Crystal record: NbWTa2Te8 (Pmm2)

This crystal was built from NbWRe2Te8 (Pmm2; itself made from WTe2 by substitution) by replacing Re by Ta.

How was it computed?
VASP relaxed the cell in r2SCAN+rVV10, with PBE PAW potentials (Nb_sv, Te, Ta_pv, W_sv), a 450 eV cutoff, Gaussian smearing of 0.1 eV. That geometry also served for MS0 (VASP). A copy was also relaxed with rev-vdW-DF2 (VASP).

Computing times, on virtual CPUs of a shared AMD EPYC server
Method | k-points | One run
r2SCAN+rVV10 (VASP) | 9×2×5 | 5.4 min on 16 CPUs
rev-vdW-DF2 (VASP) | 9×2×5 | 3.4 min on 16 CPUs
r2SCAN (VASP) | 9×2×5 | 7.9 min on 4 CPUs
MS0 (VASP) | 9×2×5 | 6.8 min on 6 CPUs
One run is the wall time to compute the 12-atom cell from scratch, at fixed geometry with those k-points, plus any analysis of its bands, orbitals and charges, which differs between methods.

MS0 is the first meta-GGA “made simple”. The density of states is a broadened average over interpolated bands, and can be 20% or more from the value at the Fermi level itself.

What does the calculation predict?
Method | Formation energy (eV/atom) | Volume per atom (Å³) | Density of states within 0.4 eV of E_F (states/eV per atom)
r2SCAN+rVV10 | −0.343 | 27.10 | 0.55
rev-vdW-DF2 | −0.272 | 26.40 | 0.65
MS0 | n/a | n/a | 0.60

It has no band gap in r2SCAN+rVV10, and the states at the Fermi level are mainly Ta d and Te p.

Where are the atoms?
The crystal is orthorhombic, Pmm2 (No. 25), with a = 3.646 Å, b = 14.107 Å, c = 6.322 Å. Its sites are Nb 1a (0, 0, 0.184); Te 2h (1/2, 0.3660, 0.670), 2g (0, 0.1226, 0.830), 2g (0, 0.3743, 0.165), 2h (1/2, 0.1329, 0.336); W 1c (1/2, 0, 0.648); Ta 1b (0, 1/2, 0.818), 1d (1/2, 1/2, 0.350).